Computed properties of CuTiSn2O6 (R3)

CuTiSn2O6 was built from CuCrSn2O6 (R3; itself made from MnTiO3 by substitution) by replacing Cr by Ti.

We optimised the atoms and lattice with plane-wave PBEsol in VASP, keeping the symmetry. For comparison we relaxed it with the machine-learned potential PET-OMat-S.

Computing times, on virtual CPUs of a shared server
Method | k-points | One run
PBEsol (VASP) | 7×7×7 | 2.5 min on 2 CPUs
SCAN (VASP) | 7×7×7 | 7.8 min on 4 CPUs
PET-OMat-S | n/a | under 1 s on 1 CPU
One run is the wall time to compute the 10-atom cell from scratch, at fixed geometry with those k-points, plus any analysis of its bands, orbitals and charges, which differs between methods.

A machine-learned potential finds that this structure, once disturbed, distorts and gains at least 32 meV per atom. The density of states is a broadened average over interpolated bands, and can be 20% or more from the value at the Fermi level itself.

The crystal is trigonal (R3). Its primitive cell in fractional coordinates:
a, b, c = 5.666, 5.666, 5.666 Å; α, β, γ = 56.78°, 56.78°, 56.78°
O 0.5715 0.2646 0.8952
O 0.8952 0.5715 0.2646
O 0.2646 0.8952 0.5715
O 0.456 0.7543 0.0222
O 0.7543 0.0222 0.456
O 0.0222 0.456 0.7543
Ti 0.6417 0.6417 0.6417
Cu 0.3982 0.3982 0.3982
Sn 0.1457 0.1457 0.1457
Sn 0.8506 0.8506 0.8506

Method | Formation energy (eV/atom) | Volume per atom (Å³) | Bulk modulus (GPa) | Density of states at E_F (states/eV per atom)
PBEsol | −1.735 | 11.91 | n/a | 0.40
PET-OMat-S | n/a | 12.66 | 90 | n/a

It has no band gap in PBEsol, and the states at the Fermi level are mainly Ti d, O p and Sn s.

At 0 K, PET-OMat-S finds it unstable, with imaginary vibration in a supercell of 80 atoms (down to 336i cm⁻¹).